Tetragonal W2Nb2GeSi7 from first principles

W2Nb2GeSi7 was modelled from W2Mo2GeSi7 (P4mm; itself made from WMoSi4 by substitution) by replacing Mo by Nb.

Structure relaxed by r2SCAN in a DFT program. Relaxed separately: the hybrid HSE06.

Computing times, on virtual CPUs of a shared AMD EPYC server
Method | k-points | One run
r2SCAN | 10×10×2 | 77 s on 1 CPU
r2SCAN+SOC | 10×10×2 | 84 s on 2 CPUs
HSE06 | 10×10×2 | 95 s on 4 CPUs
HSE12 | 10×10×2 | 1.8 min on 4 CPUs
One run is the wall time to compute the 12-atom cell from scratch, at fixed geometry with those k-points, plus any analysis of its bands, orbitals and charges, which differs between methods.

The resistivity is only the part that phonons cause in a perfect, ordered crystal, by the Boltzmann equation with harmonic phonons and no thermal expansion. In tests, half of 74 compounds measured 1.1 to 2 times r2SCAN's value, or 1.2 to 2.1 times PBEsol's, in part from their defects. A quarter measured more, carbides often several times as much, and a few about a third less than was computed. Spin-orbit coupling is left out, and can matter with W: in tests with Ta, W, Re, Ir and Pt, leaving it out put the resistivity 4 to 36% low. The mean over directions is the inverse of the mean conductivity, and is near a polycrystal's value. HSE06 tends to make a metal's bands too wide and its moments too large, so a GGA is often nearer to measurement.

data_W2Nb2GeSi7
_symmetry_space_group_name_H-M 'P4mm'
_symmetry_Int_Tables_number 99
_cell_length_a 3.254
_cell_length_b 3.254
_cell_length_c 16.093
_cell_angle_alpha 90
_cell_angle_beta 90
_cell_angle_gamma 90
loop_
_atom_site_label
_atom_site_fract_x
_atom_site_fract_y
_atom_site_fract_z
Si1 0.5 0.5 0.0838
Si2 0 0 0.1659
Si3 0.5 0.5 0.4193
Si4 0.5 0.5 0.587
Si5 0 0 0.8309
Si6 0 0 0.6696
Si7 0.5 0.5 0.914
Ge1 0 0 0.3318
Nb1 0 0 0.9986
Nb2 0 0 0.5023
W1 0.5 0.5 0.2465
W2 0.5 0.5 0.7503

At 0 K, r2SCAN finds no imaginary vibration in a supercell of 384 atoms.

Property | Method and value
Formation energy (eV/atom) | r2SCAN gives −0.319, HSE06 gives −0.387
Volume per atom (Å³) | r2SCAN gives 14.20, HSE06 gives 14.11
Resistivity from phonons at 300 K (mean over directions), in μΩ cm | r2SCAN gives 17.3

It has no band gap in r2SCAN, and the states at the Fermi level are mainly Nb d and W d. It has none in HSE06 or HSE12 either.